Relaxed structures: HfSnO4

Films of HfSnO4 with (010) faces were cut to different thicknesses. Each has the bulk's composition, and bare surfaces. Indices refer to the conventional cell of the ordered crystal (P21/c). On the tetragonal axes of the simpler crystal in which Sn and Hf aren't told apart, (010) is of the type {100}. The in-plane lattice was held at the bulk's, and all atoms relaxed.

The (010) surface of HfSnO4 (P21/c), 4.8 Å film, relaxed in PBEsol (Quantum ESPRESSO):
12
Lattice="5.77 0.0027 0 -2.1858 5.3595 0 0 0 17.2891" pbc="T T F"
O 0.29 1.772 6.427
O 1.956 4.494 6.495
Hf 5.572 0.134 7.418
Sn 1.632 2.789 7.479
O 3.551 3.425 8.161
O 1.729 0.794 8.305
O 4.614 0.795 8.984
O 0.666 3.424 9.128
Sn 4.517 2.791 9.811
Hf 2.687 0.133 9.871
O -0.929 4.493 10.794
O 3.175 1.773 10.862

The (010) surface of HfSnO4 (P21/c), 7.2 Å film, relaxed in PBEsol (Quantum ESPRESSO):
18
Lattice="5.77 0.0027 0 -2.1858 5.3595 0 0 0 19.6841" pbc="T T F"
O 0.316 1.735 6.439
O 2.17 4.349 6.439
Hf 5.683 0.079 7.418
Sn 1.748 2.692 7.46
O 1.823 0.733 8.244
O 3.599 3.396 8.292
O 4.62 0.761 8.947
O 0.639 3.471 8.975
Hf 2.885 0.001 9.842
Sn -1.093 2.68 9.842
O 2.945 1.891 10.71
O -1.035 4.601 10.737
O -0.015 1.966 11.392
O 1.762 4.63 11.44
Sn 1.836 2.67 12.224
Hf -2.099 5.283 12.267
O 1.414 1.013 13.245
O 3.269 3.627 13.246

The (010) surface of HfSnO4 (P21/c), 9.6 Å film, relaxed in PBEsol (Quantum ESPRESSO):
24
Lattice="5.77 0.0027 0 -2.1858 5.3595 0 0 0 22.0792" pbc="T T F"
O 0.28 1.764 6.425
O 2.112 4.401 6.433
Hf 5.622 0.122 7.42
Sn 1.695 2.738 7.448
O 1.768 0.778 8.255
O 3.532 3.436 8.288
O 4.557 0.818 8.939
O 0.581 3.504 8.957
Hf 2.802 0.039 9.839
Sn 4.62 2.725 9.838
O -1.043 4.591 10.737
O 2.934 1.9 10.773
O 0.049 1.899 11.307
O 1.842 4.592 11.342
Hf 5.687 0.041 12.24
Sn 1.735 2.724 12.241
O 1.672 0.817 13.14
O 3.466 3.505 13.122
O 4.653 0.779 13.824
O 0.647 3.435 13.791
Sn 4.58 2.739 14.631
Hf 2.737 0.121 14.659
O -0.773 4.4 15.646
O 3.165 1.765 15.654
